Relaxed structures from a DFT study of Ag on Mo's site in MoS2 (P63/mmc)

They can include metastable forms and reference structures, such as a clean host or a free molecule. Learned potentials proposed many of the starting structures, and made any amorphous part.

A periodic cell (1 Ag, 17 Mo and 36 S atoms, charge -3, atomic moments summing to 1.6 μB), relaxed in r2SCAN+rVV10:
54
Lattice="9.5196 0 0 4.7598 8.2442 0 0 0 12.4361" pbc="T T T"
S 1.73 0.86 1.517
S 4.763 0.904 1.493
S 7.801 0.885 1.492
S 6.357 3.683 1.543
S 9.518 3.791 1.504
S 7.969 6.431 1.521
S 11.104 6.42 1.525
S 3.166 3.665 1.563
S 4.779 6.445 1.562
Ag 9.526 1.534 3.136
Mo 3.273 1.813 3.112
Mo 6.257 1.836 3.088
Mo 4.769 4.599 3.094
Mo 11.112 4.631 3.095
Mo 7.938 4.653 3.084
Mo 6.436 7.294 3.106
Mo 9.529 7.336 3.096
Mo 12.647 7.298 3.098
S 3.176 3.674 4.637
S 6.368 3.68 4.623
S 4.773 6.436 4.639
S 1.784 0.844 4.734
S 4.789 0.896 4.705
S 7.793 0.874 4.7
S 9.516 3.774 4.67
S 7.978 6.416 4.672
S 11.103 6.417 4.665
S 3.174 1.827 7.764
S 6.347 1.825 7.765
S 9.52 1.829 7.765
S 4.761 4.579 7.764
S 7.933 4.575 7.764
S 11.105 4.574 7.761
S 6.345 7.32 7.764
S 9.521 7.325 7.764
S 12.689 7.326 7.761
Mo 1.593 0.91 9.321
Mo 4.762 0.917 9.325
Mo 7.937 0.913 9.323
Mo 3.176 3.663 9.324
Mo 6.35 3.661 9.324
Mo 9.523 3.668 9.325
Mo 4.76 6.414 9.324
Mo 7.934 6.409 9.324
Mo 11.111 6.406 9.323
S 3.17 1.825 10.885
S 6.349 1.824 10.887
S 9.522 1.828 10.88
S 4.762 4.577 10.886
S 7.931 4.574 10.885
S 11.105 4.574 10.886
S 6.346 7.324 10.884
S 9.521 7.322 10.884
S 12.689 7.326 10.884

A periodic cell (1 Ag, 17 Mo and 36 S atoms, charge -4, atomic moments summing to 0.8 μB), relaxed in r2SCAN+rVV10:
54
Lattice="9.5196 0 0 4.7598 8.2442 0 0 0 12.4361" pbc="T T T"
S 1.703 0.806 1.504
S 7.792 0.83 1.503
S 9.49 3.866 1.467
S 7.933 6.426 1.542
S 11.088 6.424 1.544
S 4.742 0.904 1.551
S 3.14 3.641 1.582
S 6.342 3.65 1.578
S 4.746 6.415 1.593
Mo 3.194 1.787 3.122
Mo 6.28 1.8 3.117
Ag 9.508 1.866 3.112
Mo 4.74 4.564 3.12
Mo 11.077 4.634 3.111
Mo 7.921 4.654 3.11
Mo 6.397 7.274 3.129
Mo 9.502 7.317 3.119
Mo 12.628 7.272 3.13
S 6.35 3.65 4.649
S 4.75 0.9 4.689
S 3.132 3.647 4.652
S 9.49 3.836 4.736
S 4.746 6.405 4.665
S 7.94 6.413 4.697
S 11.08 6.403 4.694
S 1.715 0.799 4.753
S 7.788 0.817 4.752
S 3.173 1.83 7.762
S 6.349 1.823 7.761
S 9.522 1.834 7.771
S 4.763 4.583 7.766
S 7.931 4.58 7.764
S 11.105 4.579 7.763
S 6.345 7.326 7.762
S 9.52 7.332 7.765
S 12.687 7.336 7.753
Mo 1.597 0.909 9.325
Mo 4.761 0.924 9.328
Mo 7.935 0.915 9.326
Mo 3.176 3.664 9.327
Mo 6.352 3.658 9.327
Mo 9.521 3.679 9.329
Mo 4.758 6.422 9.327
Mo 7.931 6.412 9.327
Mo 11.114 6.411 9.325
S 3.17 1.829 10.893
S 6.35 1.821 10.899
S 9.523 1.833 10.882
S 4.764 4.582 10.886
S 7.929 4.58 10.889
S 11.108 4.58 10.889
S 6.346 7.328 10.891
S 9.523 7.327 10.889
S 12.688 7.334 10.891

A periodic cell (1 Ag, 37 Mo and 76 S atoms, charge -4, atomic moments summing to 0.8 μB), relaxed in r2SCAN+rVV10:
114
Lattice="-11.1062 -8.2442 0 1.5866 -13.7404 0 -3.1732 -5.4962 12.4361" pbc="T T T"
S -9.528 -18.178 1.517
S -4.798 -15.597 1.547
S -7.944 -15.52 1.547
S -3.245 -12.857 1.534
S -0.21 -12.9 1.478
S -9.534 -12.777 1.545
S -6.36 -12.826 1.544
S -7.878 -10.099 1.547
S -4.722 -10.092 1.546
S -9.299 -7.413 1.481
S -6.259 -7.358 1.537
S -3.133 -7.33 1.548
S 0.001 -7.266 1.541
S -6.383 -18.343 1.578
S -1.641 -15.598 1.553
S -1.554 -10.093 1.577
S -11.111 -10.009 1.581
S -4.774 -4.594 1.552
S -1.589 -4.544 1.551
Ag -9.521 -20.381 3.114
Mo -6.221 -20.201 3.107
Mo -4.784 -17.419 3.107
Mo -7.943 -17.327 3.105
Mo -3.227 -14.677 3.108
Mo -0.086 -14.666 3.111
Mo -9.528 -14.599 3.107
Mo -6.362 -14.64 3.107
Mo -11.114 -11.862 3.109
Mo -7.923 -11.907 3.107
Mo -4.782 -11.928 3.107
Mo -1.71 -11.949 3.107
Mo -9.428 -9.182 3.109
Mo -6.289 -9.179 3.107
Mo -3.145 -9.163 3.107
Mo -0.007 -9.067 3.105
Mo -4.715 -6.433 3.107
Mo -1.569 -6.372 3.108
Mo -3.2 -3.671 3.107
S -6.383 -18.343 4.635
S -1.553 -10.092 4.635
S -11.11 -10.011 4.638
S -7.709 -21.154 4.738
S -3.188 -18.335 4.662
S -9.528 -18.183 4.693
S -4.798 -15.597 4.668
S -1.643 -15.6 4.663
S -11.105 -15.512 4.672
S -7.945 -15.523 4.666
S -3.246 -12.857 4.681
S -0.218 -12.905 4.745
S -9.533 -12.778 4.67
S -6.36 -12.826 4.671
S -7.875 -10.1 4.669
S -4.721 -10.091 4.667
S -6.258 -7.358 4.677
S -3.134 -7.33 4.666
S -1.59 -4.545 4.665
S -11.109 -22.9 7.762
S -9.519 -20.153 7.757
S -6.342 -20.15 7.764
S -11.105 -17.402 7.76
S -7.933 -17.405 7.759
S -4.755 -17.405 7.77
S -1.586 -17.404 7.777
S -12.693 -14.653 7.773
S -9.521 -14.654 7.765
S -6.344 -14.657 7.768
S -3.17 -14.656 7.768
S -11.108 -11.908 7.77
S -7.934 -11.909 7.769
S -4.759 -11.908 7.768
S -1.587 -11.909 7.761
S -9.519 -9.159 7.761
S -6.346 -9.157 7.765
S -3.172 -9.158 7.767
S -4.758 -6.408 7.772
Mo -9.52 -23.815 9.326
Mo -11.107 -21.07 9.319
Mo -7.931 -21.07 9.318
Mo -12.69 -18.323 9.326
Mo -9.523 -18.32 9.317
Mo -6.344 -18.319 9.329
Mo -3.174 -18.322 9.336
Mo -11.106 -15.573 9.326
Mo -7.934 -15.573 9.322
Mo -4.758 -15.573 9.326
Mo -1.585 -15.57 9.332
Mo -12.691 -12.825 9.334
Mo -9.521 -12.824 9.329
Mo -6.345 -12.826 9.326
Mo -3.171 -12.825 9.325
Mo -7.935 -10.074 9.324
Mo -4.76 -10.077 9.326
Mo -6.345 -7.325 9.327
Mo -3.175 -7.326 9.327
S -11.105 -22.896 10.888
S -7.932 -22.898 10.883
S -12.69 -20.153 10.885
S -9.518 -20.152 10.875
S -6.347 -20.151 10.884
S -11.105 -17.406 10.881
S -7.937 -17.405 10.879
S -4.761 -17.404 10.893
S -1.586 -17.402 10.894
S -12.69 -14.656 10.891
S -9.518 -14.657 10.887
S -6.347 -14.657 10.885
S -3.171 -14.654 10.891
S -11.104 -11.907 10.891
S -7.931 -11.906 10.882
S -4.759 -11.908 10.883
S -6.346 -9.159 10.883
S -3.171 -9.159 10.884
S -4.762 -6.411 10.896

A periodic cell (1 Ag, 37 Mo and 76 S atoms, charge -3, atomic moments summing to 1.7 μB), relaxed in r2SCAN+rVV10:
114
Lattice="-11.1062 -8.2442 0 1.5866 -13.7404 0 -3.1732 -5.4962 12.4361" pbc="T T T"
S -9.532 -18.064 1.444
S -4.789 -15.616 1.543
S -1.634 -15.618 1.537
S -7.932 -15.514 1.545
S -3.212 -12.871 1.537
S -0.114 -12.917 1.507
S -9.524 -12.792 1.539
S -6.339 -12.833 1.538
S -7.888 -10.112 1.54
S -4.72 -10.102 1.542
S -9.393 -7.436 1.511
S -6.303 -7.368 1.547
S -3.155 -7.351 1.544
S -0.013 -7.254 1.542
S -4.792 -4.613 1.547
S -1.607 -4.564 1.545
S -6.402 -18.366 1.582
S -11.108 -10.067 1.561
S -1.535 -10.113 1.571
Mo -6.297 -20.236 3.112
Mo -4.792 -17.441 3.106
Mo -7.957 -17.314 3.112
Mo -3.212 -14.7 3.1
Mo -0.055 -14.727 3.095
Mo -9.524 -14.6 3.103
Mo -6.344 -14.647 3.103
Mo -1.635 -11.987 3.096
Mo -11.118 -11.899 3.102
Mo -7.91 -11.92 3.102
Mo -4.762 -11.933 3.101
Mo -9.463 -9.242 3.109
Mo -6.301 -9.198 3.103
Mo -3.141 -9.185 3.101
Mo 0.011 -9.058 3.101
Mo -4.739 -6.446 3.103
Mo -1.597 -6.383 3.102
Mo -3.216 -3.686 3.102
Ag -9.42 -19.96 3.158
S -6.398 -18.362 4.638
S -11.115 -10.068 4.643
S -1.535 -10.116 4.628
S -7.774 -21.198 4.739
S -3.201 -18.353 4.661
S -4.787 -15.612 4.663
S -1.63 -15.615 4.663
S -11.12 -15.499 4.662
S -7.93 -15.505 4.664
S -3.209 -12.87 4.661
S -0.101 -12.907 4.675
S -9.524 -12.791 4.665
S -6.338 -12.831 4.665
S -7.883 -10.118 4.668
S -4.718 -10.104 4.661
S -6.294 -7.372 4.665
S -3.152 -7.352 4.66
S -1.607 -4.564 4.659
S -9.529 -18.041 4.782
S -11.107 -22.902 7.764
S -9.519 -20.152 7.756
S -6.343 -20.151 7.762
S -11.108 -17.4 7.763
S -7.929 -17.402 7.763
S -4.757 -17.406 7.769
S -1.585 -17.404 7.775
S -12.693 -14.652 7.771
S -9.521 -14.655 7.767
S -6.344 -14.656 7.768
S -3.169 -14.658 7.768
S -11.108 -11.91 7.769
S -7.934 -11.909 7.768
S -4.758 -11.908 7.767
S -1.585 -11.908 7.762
S -9.52 -9.162 7.761
S -6.346 -9.158 7.765
S -3.171 -9.159 7.766
S -4.757 -6.409 7.771
Mo -9.519 -23.816 9.324
Mo -11.105 -21.069 9.318
Mo -7.931 -21.068 9.316
Mo -12.692 -18.32 9.324
Mo -9.518 -18.318 9.316
Mo -6.344 -18.32 9.326
Mo -3.172 -18.319 9.332
Mo -11.107 -15.572 9.326
Mo -7.932 -15.571 9.323
Mo -4.757 -15.572 9.324
Mo -1.584 -15.57 9.331
Mo -12.691 -12.823 9.333
Mo -9.52 -12.824 9.327
Mo -6.345 -12.823 9.324
Mo -3.171 -12.824 9.323
Mo -7.934 -10.074 9.322
Mo -4.759 -10.075 9.323
Mo -6.345 -7.326 9.324
Mo -3.172 -7.328 9.325
S -11.103 -22.896 10.884
S -7.933 -22.898 10.879
S -12.689 -20.154 10.88
S -9.517 -20.151 10.873
S -6.347 -20.153 10.88
S -11.104 -17.406 10.878
S -7.934 -17.404 10.878
S -4.76 -17.404 10.888
S -1.586 -17.402 10.892
S -12.692 -14.657 10.888
S -9.519 -14.657 10.883
S -6.345 -14.656 10.881
S -3.172 -14.653 10.885
S -11.105 -11.907 10.889
S -7.932 -11.906 10.88
S -4.759 -11.907 10.879
S -6.347 -9.16 10.879
S -3.173 -9.161 10.883
S -4.76 -6.413 10.887

A periodic cell (38 Mo and 76 S atoms), relaxed in r2SCAN+rVV10:
114
Lattice="-11.1062 -8.2442 0 1.5866 -13.7404 0 -3.1732 -5.4962 12.4361" pbc="T T T"
S -7.934 -21.069 1.554
S -9.521 -18.321 1.554
S -6.348 -18.321 1.554
S -7.934 -15.573 1.553
S -4.761 -15.573 1.554
S -1.588 -15.573 1.554
S -9.521 -12.825 1.553
S -6.348 -12.825 1.554
S -3.174 -12.825 1.554
S -0.001 -12.825 1.554
S -11.107 -10.076 1.554
S -7.934 -10.077 1.554
S -4.761 -10.076 1.554
S -1.588 -10.077 1.554
S -6.348 -7.328 1.554
S -3.174 -7.329 1.554
S -0.001 -7.329 1.553
S -4.761 -4.58 1.554
S -1.588 -4.58 1.554
Mo -9.521 -20.153 3.109
Mo -6.348 -20.153 3.109
Mo -7.934 -17.405 3.109
Mo -4.761 -17.405 3.109
Mo -9.521 -14.657 3.109
Mo -6.348 -14.657 3.109
Mo -3.175 -14.657 3.109
Mo -0.001 -14.657 3.109
Mo -11.108 -11.909 3.109
Mo -7.935 -11.909 3.109
Mo -4.761 -11.909 3.109
Mo -1.588 -11.909 3.109
Mo -9.521 -9.161 3.109
Mo -6.348 -9.161 3.109
Mo -3.174 -9.161 3.109
Mo -0.001 -9.161 3.109
Mo -4.761 -6.413 3.109
Mo -1.588 -6.413 3.109
Mo -3.175 -3.665 3.109
S -7.934 -21.069 4.665
S -9.521 -18.321 4.665
S -6.348 -18.321 4.665
S -3.174 -18.321 4.664
S -11.107 -15.573 4.664
S -7.934 -15.573 4.664
S -4.761 -15.573 4.664
S -1.588 -15.573 4.664
S -9.521 -12.825 4.664
S -6.348 -12.825 4.664
S -3.175 -12.825 4.664
S -0.001 -12.825 4.664
S -11.108 -10.077 4.664
S -7.934 -10.077 4.665
S -4.761 -10.077 4.664
S -1.588 -10.077 4.664
S -6.348 -7.329 4.665
S -3.174 -7.329 4.664
S -1.588 -4.58 4.664
S -11.105 -22.9 7.772
S -9.519 -20.152 7.772
S -6.345 -20.152 7.771
S -11.105 -17.404 7.772
S -7.932 -17.404 7.772
S -4.759 -17.404 7.771
S -1.585 -17.404 7.772
S -12.692 -14.656 7.772
S -9.518 -14.656 7.772
S -6.345 -14.656 7.772
S -3.172 -14.656 7.772
S -11.105 -11.908 7.772
S -7.932 -11.908 7.772
S -4.759 -11.908 7.772
S -1.585 -11.908 7.772
S -9.518 -9.16 7.772
S -6.345 -9.16 7.771
S -3.172 -9.16 7.772
S -4.758 -6.412 7.771
Mo -9.518 -23.816 9.327
Mo -11.105 -21.068 9.327
Mo -7.932 -21.068 9.327
Mo -12.692 -18.32 9.327
Mo -9.518 -18.32 9.327
Mo -6.345 -18.32 9.327
Mo -3.172 -18.32 9.327
Mo -11.105 -15.572 9.327
Mo -7.932 -15.572 9.327
Mo -4.758 -15.572 9.327
Mo -1.585 -15.572 9.327
Mo -12.691 -12.824 9.327
Mo -9.518 -12.824 9.327
Mo -6.345 -12.824 9.327
Mo -3.172 -12.824 9.327
Mo -7.932 -10.076 9.327
Mo -4.758 -10.076 9.327
Mo -6.345 -7.328 9.327
Mo -3.172 -7.328 9.327
S -11.105 -22.901 10.882
S -7.932 -22.9 10.882
S -12.692 -20.152 10.883
S -9.518 -20.152 10.883
S -6.345 -20.152 10.882
S -11.105 -17.404 10.882
S -7.932 -17.404 10.882
S -4.759 -17.404 10.882
S -1.585 -17.404 10.882
S -12.692 -14.656 10.882
S -9.518 -14.656 10.883
S -6.345 -14.656 10.882
S -3.172 -14.656 10.883
S -11.105 -11.908 10.883
S -7.932 -11.908 10.883
S -4.759 -11.908 10.883
S -6.345 -9.16 10.882
S -3.172 -9.16 10.882
S -4.759 -6.412 10.882

A periodic cell (1 Ag, 37 Mo and 76 S atoms, charge -1, atomic moments summing to 1.6 μB), relaxed in r2SCAN+rVV10:
114
Lattice="-11.1062 -8.2442 0 1.5866 -13.7404 0 -3.1732 -5.4962 12.4361" pbc="T T T"
S -9.51 -18.123 1.488
S -4.782 -15.611 1.548
S -1.633 -15.621 1.545
S -7.929 -15.523 1.546
S -3.215 -12.867 1.545
S -0.126 -12.929 1.516
S -9.523 -12.804 1.546
S -6.341 -12.835 1.547
S -7.891 -10.114 1.549
S -4.728 -10.1 1.548
S -9.393 -7.413 1.527
S -6.29 -7.368 1.548
S -0.005 -7.276 1.546
S -4.777 -4.612 1.55
S -6.381 -18.359 1.574
S -11.106 -10.068 1.564
S -1.558 -10.103 1.574
S -3.152 -7.35 1.55
S -1.596 -4.575 1.55
Mo -6.291 -20.231 3.107
Ag -9.762 -19.97 3.121
Mo -4.776 -17.438 3.109
Mo -7.931 -17.324 3.111
Mo -6.342 -14.654 3.109
Mo -3.209 -14.696 3.109
Mo -0.06 -14.732 3.109
Mo -9.52 -14.617 3.109
Mo -1.652 -11.972 3.112
Mo -11.111 -11.904 3.108
Mo -7.919 -11.927 3.108
Mo -4.764 -11.929 3.109
Mo -9.464 -9.203 3.105
Mo -6.304 -9.195 3.108
Mo -3.152 -9.181 3.11
Mo 0.004 -9.077 3.112
Mo -4.732 -6.441 3.109
Mo -1.589 -6.399 3.109
Mo -3.2 -3.693 3.108
S -6.38 -18.361 4.644
S -1.56 -10.102 4.649
S -7.812 -21.15 4.682
S -3.19 -18.353 4.667
S -9.51 -18.113 4.742
S -4.782 -15.612 4.67
S -1.633 -15.622 4.673
S -11.112 -15.517 4.673
S -7.928 -15.521 4.673
S -3.217 -12.868 4.675
S -0.133 -12.933 4.712
S -9.523 -12.803 4.671
S -6.342 -12.834 4.67
S -11.104 -10.067 4.651
S -7.893 -10.112 4.665
S -4.729 -10.1 4.67
S -6.292 -7.368 4.668
S -3.153 -7.349 4.668
S -1.596 -4.575 4.666
S -11.107 -22.903 7.771
S -9.518 -20.152 7.763
S -6.344 -20.152 7.767
S -11.108 -17.401 7.77
S -7.93 -17.402 7.77
S -4.757 -17.406 7.772
S -1.585 -17.405 7.777
S -12.692 -14.653 7.774
S -9.519 -14.655 7.773
S -6.345 -14.656 7.772
S -3.171 -14.657 7.773
S -11.107 -11.909 7.774
S -7.933 -11.909 7.771
S -4.759 -11.908 7.771
S -1.587 -11.907 7.769
S -9.519 -9.161 7.767
S -6.346 -9.159 7.769
S -3.171 -9.158 7.771
S -4.758 -6.41 7.773
Mo -9.518 -23.816 9.327
Mo -11.105 -21.068 9.322
Mo -7.931 -21.068 9.321
Mo -12.692 -18.319 9.327
Mo -9.519 -18.319 9.322
Mo -6.345 -18.321 9.327
Mo -3.172 -18.32 9.332
Mo -11.106 -15.571 9.329
Mo -7.932 -15.571 9.328
Mo -4.759 -15.572 9.328
Mo -1.585 -15.572 9.332
Mo -12.691 -12.824 9.334
Mo -9.519 -12.823 9.329
Mo -6.345 -12.823 9.327
Mo -3.172 -12.824 9.327
Mo -7.933 -10.075 9.325
Mo -4.759 -10.075 9.326
Mo -6.346 -7.327 9.325
Mo -3.172 -7.327 9.328
S -11.102 -22.897 10.883
S -7.932 -22.899 10.881
S -12.69 -20.153 10.881
S -9.517 -20.152 10.877
S -6.347 -20.154 10.881
S -11.104 -17.405 10.882
S -7.933 -17.405 10.881
S -4.761 -17.404 10.885
S -1.585 -17.403 10.891
S -12.692 -14.657 10.888
S -9.519 -14.656 10.885
S -6.345 -14.656 10.884
S -3.174 -14.654 10.885
S -11.103 -11.906 10.887
S -7.932 -11.906 10.883
S -4.759 -11.907 10.882
S -6.346 -9.16 10.881
S -3.173 -9.159 10.883
S -4.76 -6.414 10.885

A periodic cell (1 Ag, 37 Mo and 76 S atoms, charge +1, atomic moments summing to 1.6 μB), relaxed in r2SCAN+rVV10:
114
Lattice="-11.1062 -8.2442 0 1.5866 -13.7404 0 -3.1732 -5.4962 12.4361" pbc="T T T"
S -9.289 -7.464 1.444
S -1.628 -15.61 1.548
S -0.143 -12.904 1.494
S -7.874 -10.128 1.546
S -6.378 -18.342 1.581
S -9.526 -18.211 1.557
S -4.775 -15.596 1.553
S -7.93 -15.543 1.568
S -9.525 -12.814 1.551
S -6.34 -12.835 1.553
S -3.206 -12.843 1.553
S -11.103 -10.058 1.559
S -4.729 -10.086 1.552
S -1.571 -10.076 1.579
S -6.28 -7.351 1.555
S -3.154 -7.329 1.557
S -0.007 -7.294 1.566
S -4.772 -4.589 1.558
S -1.588 -4.568 1.552
Ag -9.45 -20.41 3.007
Mo -6.281 -20.202 3.108
Mo -7.975 -17.356 3.14
Mo -4.776 -17.418 3.119
Mo -6.336 -14.653 3.116
Mo -3.196 -14.679 3.114
Mo -0.07 -14.67 3.099
Mo -9.522 -14.626 3.122
Mo -11.107 -11.893 3.109
Mo -7.924 -11.93 3.113
Mo -4.764 -11.914 3.115
Mo -1.644 -11.921 3.119
Mo -9.434 -9.192 3.096
Mo -6.306 -9.187 3.113
Mo -3.159 -9.16 3.122
Mo 0.001 -9.106 3.142
Mo -4.733 -6.417 3.118
Mo -1.59 -6.387 3.118
Mo -3.183 -3.677 3.114
S -11.102 -10.044 4.642
S -7.769 -21.168 4.71
S -6.37 -18.351 4.663
S -3.182 -18.327 4.676
S -9.524 -18.163 4.737
S -4.772 -15.593 4.679
S -1.615 -15.597 4.672
S -11.118 -15.519 4.684
S -7.924 -15.526 4.68
S -0.113 -12.882 4.698
S -9.528 -12.803 4.678
S -6.341 -12.83 4.676
S -3.207 -12.847 4.677
S -7.889 -10.116 4.671
S -4.737 -10.088 4.681
S -1.581 -10.082 4.677
S -6.292 -7.352 4.672
S -3.156 -7.326 4.681
S -1.584 -4.56 4.675
S -11.107 -22.901 7.774
S -9.518 -20.152 7.77
S -6.344 -20.153 7.773
S -11.106 -17.404 7.772
S -7.93 -17.403 7.772
S -4.758 -17.405 7.775
S -1.585 -17.404 7.778
S -12.691 -14.655 7.774
S -9.517 -14.657 7.773
S -6.344 -14.656 7.774
S -3.17 -14.657 7.776
S -11.106 -11.907 7.774
S -7.93 -11.908 7.774
S -4.757 -11.909 7.775
S -1.586 -11.909 7.774
S -9.518 -9.162 7.773
S -6.345 -9.161 7.774
S -3.171 -9.161 7.774
S -4.759 -6.411 7.775
Mo -9.519 -23.815 9.328
Mo -11.105 -21.069 9.328
Mo -7.932 -21.069 9.327
Mo -12.691 -18.32 9.329
Mo -9.518 -18.32 9.325
Mo -6.346 -18.32 9.328
Mo -3.172 -18.321 9.332
Mo -11.104 -15.573 9.328
Mo -7.93 -15.572 9.329
Mo -4.758 -15.572 9.329
Mo -1.585 -15.572 9.333
Mo -12.69 -12.824 9.332
Mo -9.517 -12.824 9.327
Mo -6.344 -12.824 9.33
Mo -3.171 -12.825 9.33
Mo -7.932 -10.076 9.329
Mo -4.758 -10.076 9.329
Mo -6.345 -7.329 9.329
Mo -3.172 -7.328 9.328
S -11.104 -22.898 10.886
S -7.933 -22.9 10.883
S -12.69 -20.153 10.885
S -9.518 -20.152 10.881
S -6.346 -20.153 10.883
S -11.103 -17.405 10.883
S -7.932 -17.405 10.883
S -4.76 -17.404 10.884
S -1.584 -17.405 10.89
S -12.69 -14.66 10.883
S -9.518 -14.656 10.883
S -6.344 -14.656 10.885
S -3.172 -14.655 10.887
S -11.101 -11.907 10.883
S -7.931 -11.908 10.884
S -4.758 -11.908 10.885
S -6.345 -9.161 10.884
S -3.172 -9.159 10.884
S -4.76 -6.414 10.884

A periodic cell (1 Ag, 37 Mo and 76 S atoms, charge -2, atomic moments summing to 0.9 μB), relaxed in r2SCAN+rVV10:
114
Lattice="-11.1062 -8.2442 0 1.5866 -13.7404 0 -3.1732 -5.4962 12.4361" pbc="T T T"
S -9.538 -18.067 1.458
S -4.782 -15.628 1.54
S -1.623 -15.62 1.538
S -3.205 -12.875 1.538
S -0.111 -12.914 1.503
S -9.52 -12.804 1.535
S -6.331 -12.848 1.536
S -7.874 -10.136 1.536
S -4.716 -10.11 1.538
S -9.367 -7.465 1.509
S -6.291 -7.376 1.547
S -3.153 -7.355 1.541
S -0.016 -7.257 1.54
S -4.788 -4.615 1.544
S -1.604 -4.568 1.539
S -6.408 -18.378 1.58
S -7.927 -15.529 1.552
S -11.1 -10.075 1.551
S -1.538 -10.114 1.567
Mo -6.304 -20.262 3.109
Mo -4.792 -17.451 3.104
Mo -7.981 -17.34 3.113
Mo -6.333 -14.66 3.101
Mo -3.206 -14.706 3.097
Mo -0.038 -14.71 3.087
Mo -9.524 -14.609 3.101
Mo -1.619 -11.989 3.092
Mo -11.114 -11.905 3.097
Mo -7.905 -11.939 3.099
Mo -4.757 -11.939 3.098
Mo -9.448 -9.248 3.1
Mo -6.294 -9.21 3.1
Mo -3.142 -9.19 3.099
Mo 0.005 -9.059 3.104
Mo -4.732 -6.446 3.101
Mo -1.597 -6.385 3.099
Mo -3.207 -3.691 3.099
Ag -9.375 -19.969 3.181
S -6.4 -18.375 4.639
S -11.107 -10.073 4.638
S -1.541 -10.119 4.631
S -7.751 -21.225 4.728
S -3.197 -18.355 4.659
S -4.779 -15.623 4.662
S -1.616 -15.613 4.653
S -11.125 -15.496 4.663
S -7.924 -15.516 4.657
S -3.201 -12.874 4.655
S -0.098 -12.904 4.675
S -9.522 -12.801 4.662
S -6.331 -12.845 4.663
S -7.873 -10.139 4.663
S -4.715 -10.112 4.661
S -6.282 -7.38 4.659
S -3.151 -7.356 4.658
S -1.603 -4.566 4.657
S -9.538 -18.029 4.782
S -11.107 -22.901 7.764
S -9.518 -20.15 7.755
S -6.342 -20.15 7.763
S -11.109 -17.398 7.764
S -7.928 -17.399 7.763
S -4.757 -17.404 7.768
S -1.585 -17.402 7.774
S -12.693 -14.651 7.77
S -9.52 -14.653 7.766
S -6.344 -14.654 7.766
S -3.169 -14.655 7.766
S -11.108 -11.907 7.769
S -7.934 -11.907 7.767
S -4.758 -11.906 7.765
S -1.586 -11.906 7.761
S -9.52 -9.161 7.763
S -6.346 -9.157 7.764
S -3.172 -9.157 7.765
S -4.758 -6.407 7.769
Mo -9.52 -23.815 9.323
Mo -11.105 -21.067 9.316
Mo -7.931 -21.067 9.315
Mo -12.692 -18.318 9.322
Mo -9.518 -18.316 9.314
Mo -6.344 -18.318 9.324
Mo -3.172 -18.318 9.33
Mo -11.106 -15.57 9.323
Mo -7.932 -15.569 9.322
Mo -4.758 -15.571 9.321
Mo -1.585 -15.568 9.328
Mo -12.691 -12.822 9.33
Mo -9.52 -12.822 9.324
Mo -6.345 -12.822 9.322
Mo -3.171 -12.822 9.321
Mo -7.933 -10.074 9.321
Mo -4.759 -10.073 9.321
Mo -6.345 -7.325 9.323
Mo -3.172 -7.326 9.323
S -11.103 -22.894 10.88
S -7.933 -22.897 10.876
S -12.689 -20.152 10.877
S -6.347 -20.151 10.878
S -9.517 -20.149 10.87
S -11.104 -17.404 10.876
S -7.934 -17.402 10.876
S -4.76 -17.401 10.884
S -1.585 -17.4 10.889
S -12.692 -14.656 10.884
S -9.518 -14.655 10.88
S -6.344 -14.654 10.878
S -3.174 -14.651 10.881
S -11.104 -11.905 10.885
S -7.931 -11.905 10.878
S -4.758 -11.905 10.877
S -6.346 -9.158 10.877
S -3.173 -9.159 10.879
S -4.76 -6.411 10.884
